Relaxed structures: CdGe2O5

In CdGe2O5, one Cd atom in 4 was replaced by Cu, Au or Bi. All runs used one cell of 32 atoms, in which the atoms and the lattice relaxed.

Cu substituting for Cd in CdGe2O5 (P-1), 1 in 4, spin-polarized, relaxed in r2SCAN:
32
Lattice="3.6462 5.2312 -0.0331 3.0453 -2.9116 -6.3493 -3.8473 2.3941 -6.3712" pbc="T T T"
O 3.036 3.842 -11.157
O 1.202 1.958 -10.361
Ge 2.097 3.523 -9.601
O 3.69 2.591 -9.077
O -1.526 2.675 -8.975
O -0.811 -0.087 -8.899
Ge 3.946 1.252 -7.966
O 1.21 3.198 -8.007
Ge -1.335 1.279 -7.937
Cd 1.042 -0.744 -7.824
Cd -0.559 4.513 -7.797
O 2.414 0.925 -7.199
O 0.782 6.176 -7.183
O -0.133 1.277 -6.652
O 5.105 1.407 -6.673
Ge 1.463 2.323 -6.394
Ge 3.063 -2.872 -6.346
O -2.155 3.288 -6.204
O 3.057 3.399 -6.123
O 0.447 3.744 -5.568
O 2.174 -1.386 -5.452
Cd 1.776 5.449 -4.932
O 1.703 1.412 -4.769
Ge 4.234 3.449 -4.81
Ge -1.129 3.47 -4.811
Cu 3.284 0.314 -4.582
O 4.315 1.987 -3.825
O 3.622 4.785 -3.848
O -0.885 2.1 -3.744
Ge 0.714 1.186 -3.169
O 1.492 2.801 -2.55
O -0.204 0.915 -1.599

Cu substituting for Cd in CdGe2O5 (P-1), 1 in 4, spin-polarized, relaxed in PBEsol:
32
Lattice="3.6266 5.2133 -0.0408 3.0588 -2.9132 -6.3682 -3.8528 2.4134 -6.3929" pbc="T T T"
O 3.056 3.854 -11.19
O 1.188 1.96 -10.41
Ge 2.087 3.518 -9.64
O 3.686 2.582 -9.12
O -1.533 2.688 -9.011
O -0.8 -0.07 -8.918
Ge 3.943 1.252 -7.979
O 1.179 3.184 -8.046
Cd 1.037 -0.744 -7.864
Ge -1.345 1.297 -7.947
Cd -0.569 4.505 -7.837
O 2.393 0.907 -7.231
O 0.735 6.165 -7.214
O -0.152 1.274 -6.639
O 5.075 1.414 -6.648
Ge 3.076 -2.868 -6.363
Ge 1.457 2.32 -6.419
O -2.139 3.297 -6.263
O 3.065 3.398 -6.185
O 0.458 3.758 -5.591
O 2.214 -1.361 -5.453
Cd 1.766 5.454 -4.953
O 1.717 1.42 -4.78
Ge 4.232 3.433 -4.85
Ge -1.131 3.475 -4.841
Cu 3.287 0.304 -4.605
O 3.589 4.764 -3.876
O 4.301 1.962 -3.847
O -0.892 2.11 -3.749
Ge 0.712 1.184 -3.178
O 1.505 2.801 -2.543
O -0.232 0.911 -1.609

Au substituting for Cd in CdGe2O5 (P-1), 1 in 4, spin-polarized, relaxed in r2SCAN:
32
Lattice="3.7486 5.2737 -0.0398 3.1198 -2.9209 -6.4078 -3.8561 2.3527 -6.3663" pbc="T T T"
O 3.176 3.837 -11.197
O 1.495 1.885 -10.324
Ge 2.27 3.541 -9.612
O 3.875 2.668 -9.057
O -0.774 -0.078 -8.942
O -1.543 2.729 -8.84
Ge 4.068 1.259 -8.014
O 1.325 3.243 -8.047
Cd 1.144 -0.718 -7.911
Ge -1.31 1.257 -7.933
Cd -0.479 4.558 -7.865
O 2.509 0.958 -7.282
O 0.933 6.163 -7.146
O 5.321 1.336 -6.804
O -0.049 1.275 -6.718
Ge 1.527 2.333 -6.451
Ge -3.837 2.363 -6.371
O -2.199 3.282 -6.132
O 3.111 3.386 -6.116
O 2.12 -1.459 -5.622
O 0.489 3.733 -5.627
Ge 4.332 3.469 -4.862
Cd 1.833 5.415 -4.879
O 1.691 1.409 -4.81
Ge -1.056 3.416 -4.834
Au 3.441 0.24 -4.724
O 3.772 4.796 -3.863
O -0.864 2.024 -3.789
O 4.484 2.045 -3.827
Ge 0.74 1.177 -3.165
O 1.483 2.842 -2.611
O -0.194 0.905 -1.604

Au substituting for Cd in CdGe2O5 (P-1), 1 in 4, spin-polarized, relaxed in PBEsol:
32
Lattice="3.7347 5.2755 -0.0487 3.1244 -2.9226 -6.4203 -3.8562 2.3743 -6.3852" pbc="T T T"
O 3.195 3.877 -11.221
O 1.461 1.916 -10.388
Ge 2.263 3.56 -9.641
O 3.867 2.66 -9.102
O -0.745 -0.073 -8.935
O -1.543 2.732 -8.884
O 1.294 3.241 -8.082
Ge 4.061 1.264 -8.021
Cd 1.142 -0.729 -7.925
Ge -1.314 1.273 -7.936
Cd -0.488 4.56 -7.893
O 2.483 0.946 -7.312
O 0.897 6.165 -7.174
O 5.291 1.349 -6.774
O -0.07 1.29 -6.691
Ge 1.523 2.341 -6.472
Ge -3.839 2.386 -6.391
O -2.177 3.293 -6.198
O 3.129 3.385 -6.186
O 2.147 -1.433 -5.633
O 0.506 3.763 -5.64
Ge -1.058 3.433 -4.866
Ge 4.328 3.476 -4.898
Cd 1.82 5.447 -4.899
O 1.711 1.425 -4.819
Au 3.442 0.259 -4.731
O 3.731 4.812 -3.911
O -0.87 2.054 -3.785
O 4.478 2.065 -3.824
Ge 0.736 1.182 -3.178
O 1.505 2.838 -2.594
O -0.219 0.891 -1.621

Bi substituting for Cd in CdGe2O5 (P-1), 1 in 4, relaxed in r2SCAN:
32
Lattice="3.8003 5.3789 -0.0021 3.075 -2.9622 -6.3628 -3.9691 2.3959 -6.4073" pbc="T T T"
O 3.057 3.856 -11.189
O 1.491 1.9 -10.119
Ge 2.226 3.606 -9.563
O -1.576 2.678 -9.106
O -0.839 -0.095 -8.989
O 3.866 2.754 -8.995
Ge -1.365 1.277 -8.018
Ge 4.061 1.306 -8.02
O 1.284 3.37 -7.996
Cd 1.077 -0.718 -7.88
Cd -0.537 4.665 -7.872
O 2.53 0.99 -7.156
O 0.905 6.355 -7.191
O -0.122 1.352 -6.771
O 5.28 1.351 -6.737
Ge 1.434 2.44 -6.423
Ge -0.166 7.748 -6.406
O -2.372 3.435 -6.006
O 3.036 3.453 -6.026
O 1.976 -1.546 -5.57
O 0.393 3.835 -5.628
Bi 3.415 0.212 -4.887
Cd 1.819 5.546 -4.92
O 1.585 1.485 -4.8
Ge -1.111 3.495 -4.767
Ge 4.238 3.539 -4.747
O -0.926 2.067 -3.755
O 4.468 2.086 -3.76
O 3.725 4.928 -3.802
Ge 0.68 1.212 -3.168
O 1.508 2.845 -2.561
O -0.161 0.943 -1.554

Bi substituting for Cd in CdGe2O5 (P-1), 1 in 4, relaxed in PBEsol:
32
Lattice="3.764 5.3749 0.0016 3.0665 -2.9792 -6.3749 -3.975 2.4207 -6.4328" pbc="T T T"
O 3.042 3.87 -11.212
O 1.434 1.907 -10.16
Ge 2.19 3.608 -9.584
O -0.813 -0.098 -8.983
O 3.83 2.733 -9.031
Ge -1.379 1.292 -8.039
Ge 4.02 1.291 -8.03
O 1.22 3.359 -8.023
Cd 1.056 -0.752 -7.888
Cd -0.575 4.657 -7.888
O 2.469 0.959 -7.185
O 0.832 6.355 -7.225
O 5.205 1.334 -6.696
O -0.189 1.378 -6.726
Ge 1.407 2.441 -6.435
Ge -0.212 7.772 -6.426
O 3.04 3.439 -6.101
O -2.368 3.482 -6.067
O 1.99 -1.546 -5.575
O 0.402 3.872 -5.631
Cd 1.797 5.585 -4.95
Bi 3.431 0.214 -4.922
O 1.591 1.504 -4.805
Ge -1.121 3.512 -4.791
Ge 4.197 3.529 -4.765
O -0.939 2.09 -3.752
O 4.437 2.08 -3.753
O 3.65 4.93 -3.837
Ge 0.674 1.209 -3.181
O 2.381 0.259 -2.725
O 1.52 2.835 -2.538
O -0.196 0.927 -1.568
